Relaxed structures: Mn3B4

In Mn3B4, a fraction x of the Mn atoms was replaced by V. Every composition used one cell of 14 atoms with 6 of these sites, and the atoms and the lattice relaxed.

Mn3B4 (C2/m), spin-polarized, relaxed in r2SCAN:
{"group": "C2/m", "cell": {"a": 4.204, "b": 12.875, "c": 2.943, "beta": 134.4}, "sites": [["B", "4g", 0, 0.4335, 0], ["B", "4h", 0, 0.3585, 0.5], ["Mn", "2a", 0, 0, 0], ["Mn", "4h", 0, 0.1873, 0.5]]}

Mn3B4 (C2/m), spin-polarized, relaxed in PBEsol:
{"group": "C2/m", "cell": {"a": 4.137, "b": 12.624, "c": 2.918, "beta": 134.84}, "sites": [["B", "4g", 0, 0.4326, 0], ["B", "4h", 0, 0.1438, 0.5], ["Mn", "2a", 0, 0, 0], ["Mn", "4h", 0, 0.3141, 0.5]]}

Mn3B4 (C2/m), spin-polarized, relaxed in HSE06 (doubtful):
{"group": "C2/m", "cell": {"a": 4.315, "b": 12.982, "c": 2.968, "beta": 133.43}, "sites": [["B", "4g", 0, 0.4342, 0], ["B", "4h", 0, 0.3607, 0.5], ["Mn", "2a", 0, 0, 0], ["Mn", "4h", 0, 0.1863, 0.5]]}

Mn2VB4 (P1), spin-polarized, relaxed in PBEsol:
14
Lattice="2.9311 2.9303 0.0008 -2.9314 2.9305 0.0042 -1.4692 -1.4598 6.4064" pbc="T T T"
Mn -2.906 2.924 0.017
B -1.459 1.454 0.855
B 1.462 1.472 0.855
B 0.002 1.466 1.822
B -0.003 4.394 1.814
V -1.465 2.925 2.433
Mn 1.461 2.93 2.363
Mn -2.943 1.476 4.032
Mn -0.005 1.478 4.038
B -1.47 0.012 4.544
B -1.471 2.933 4.631
B -0.015 0.011 5.536
B 0.013 2.928 5.539
V -1.487 1.473 6.4

MnV2B4 (Imm2), spin-polarized, relaxed in r2SCAN:
{"group": "Imm2", "cell": {"a": 2.956, "b": 3.027, "c": 13.05}, "sites": [["B", "2a", 0, 0, 0.4329], ["B", "2a", 0, 0, 0.5656], ["B", "2b", 0, 0.5, 0.1381], ["B", "2b", 0, 0.5, 0.8611], ["Mn", "2b", 0, 0.5, 0.3148], ["V", "2a", 0, 0, 0], ["V", "2b", 0, 0.5, 0.6875]]}

MnV2B4 (Imm2), spin-polarized, relaxed in PBEsol:
{"group": "Imm2", "cell": {"a": 2.947, "b": 2.989, "c": 12.927}, "sites": [["B", "2a", 0, 0, 0.432], ["B", "2a", 0, 0, 0.5657], ["B", "2b", 0, 0.5, 0.1394], ["B", "2b", 0, 0.5, 0.8598], ["Mn", "2b", 0, 0.5, 0.3152], ["V", "2a", 0, 0, 0.9994], ["V", "2b", 0, 0.5, 0.6886]]}

MnV5B8 (C2), spin-polarized, relaxed in HSE06 (doubtful):
{"group": "C2", "cell": {"a": 4.224, "b": 13.117, "c": 4.223, "beta": 91.2}, "sites": [["B", "2a", 0, 0.6136, 0], ["B", "2a", 0, 0.8864, 0], ["B", "2b", 0, 0.1135, 0.5], ["B", "2b", 0, 0.3872, 0.5], ["B", "4c", 0.248, 0.6846, 0.2519], ["B", "4c", 0.2495, 0.3156, 0.751], ["Mn", "2a", 0, 0.0635, 0], ["V", "2a", 0, 0.4363, 0], ["V", "2b", 0, 0.5606, 0.5], ["V", "2b", 0, 0.9361, 0.5], ["V", "4c", 0.2493, 0.751, 0.7472]]}

V3B4 (C2/m), relaxed in r2SCAN:
{"group": "C2/m", "cell": {"a": 4.237, "b": 13.156, "c": 2.967, "beta": 134.44}, "sites": [["B", "4g", 0, 0.4344, 0], ["B", "4h", 0, 0.3633, 0.5], ["V", "2a", 0, 0, 0], ["V", "4h", 0, 0.1875, 0.5]]}

V3B4 (C2/m), relaxed in PBEsol:
{"group": "C2/m", "cell": {"a": 4.217, "b": 13.12, "c": 2.959, "beta": 134.55}, "sites": [["B", "4g", 0, 0.4344, 0], ["B", "4h", 0, 0.3631, 0.5], ["V", "2a", 0, 0, 0], ["V", "4h", 0, 0.1876, 0.5]]}

V3B4 (started in C2/m), relaxed in HSE06:
{"group": "Immm", "cell": {"a": 2.956, "b": 3.001, "c": 13.08}, "sites": [["B", "4i", 0, 0, 0.4345], ["B", "4j", 0, 0.5, 0.1373], ["V", "2a", 0, 0, 0], ["V", "4j", 0, 0.5, 0.3123]]}
